Relaxed structures: Ti2Ru4RhAl3

Biaxial strain was applied to Ti2Ru4RhAl3 in the (110) plane. Positive strain is tensile. The atoms and the rest of the lattice relaxed, so that the only stress is the imposed one.

Ti2Ru4RhAl3 (P4mm), -0.75% biaxial strain in the (110) plane, relaxed in PBEsol (VASP):
{"group": "Cmm2", "cell": {"a": 4.234, "b": 4.29, "c": 14.814}, "sites": [["Al", "2a", 0, 0, 0.1983], ["Al", "2a", 0, 0, 0.6053], ["Al", "2a", 0, 0, 0.7981], ["Rh", "2b", 0, 0.5, 0.5026], ["Ru", "2b", 0, 0.5, 0.1008], ["Ru", "2b", 0, 0.5, 0.3009], ["Ru", "2b", 0, 0.5, 0.7002], ["Ru", "2b", 0, 0.5, 0.8981], ["Ti", "2a", 0, 0, 0.3974], ["Ti", "2a", 0, 0, 0.9983]]}

Ti2Ru4RhAl3 (P4mm), -1.5% biaxial strain in the (110) plane, relaxed in PBEsol (VASP):
{"group": "Cmm2", "cell": {"a": 4.202, "b": 4.314, "c": 14.702}, "sites": [["Al", "2a", 0, 0, 0.1983], ["Al", "2a", 0, 0, 0.6053], ["Al", "2a", 0, 0, 0.798], ["Rh", "2b", 0, 0.5, 0.5027], ["Ru", "2b", 0, 0.5, 0.1009], ["Ru", "2b", 0, 0.5, 0.3008], ["Ru", "2b", 0, 0.5, 0.7002], ["Ru", "2b", 0, 0.5, 0.898], ["Ti", "2a", 0, 0, 0.3976], ["Ti", "2a", 0, 0, 0.9983]]}

Ti2Ru4RhAl3 (P4mm), -2.25% biaxial strain in the (110) plane, relaxed in PBEsol (VASP):
{"group": "Cmm2", "cell": {"a": 4.17, "b": 4.338, "c": 14.59}, "sites": [["Al", "2a", 0, 0, 0.1983], ["Al", "2a", 0, 0, 0.6054], ["Al", "2a", 0, 0, 0.7979], ["Rh", "2b", 0, 0.5, 0.5028], ["Ru", "2b", 0, 0.5, 0.101], ["Ru", "2b", 0, 0.5, 0.3007], ["Ru", "2b", 0, 0.5, 0.7001], ["Ru", "2b", 0, 0.5, 0.8978], ["Ti", "2a", 0, 0, 0.3978], ["Ti", "2a", 0, 0, 0.9982]]}

Ti2Ru4RhAl3 (P4mm), -2.25% biaxial strain in the (110) plane, other dimensions held, relaxed in PBEsol (VASP):
{"group": "Cmm2", "cell": {"a": 4.17, "b": 4.266, "c": 14.59}, "sites": [["Al", "2a", 0, 0, 0.1984], ["Al", "2a", 0, 0, 0.6052], ["Al", "2a", 0, 0, 0.7979], ["Rh", "2b", 0, 0.5, 0.5028], ["Ru", "2b", 0, 0.5, 0.1009], ["Ru", "2b", 0, 0.5, 0.3007], ["Ru", "2b", 0, 0.5, 0.7001], ["Ru", "2b", 0, 0.5, 0.8979], ["Ti", "2a", 0, 0, 0.3978], ["Ti", "2a", 0, 0, 0.9983]]}
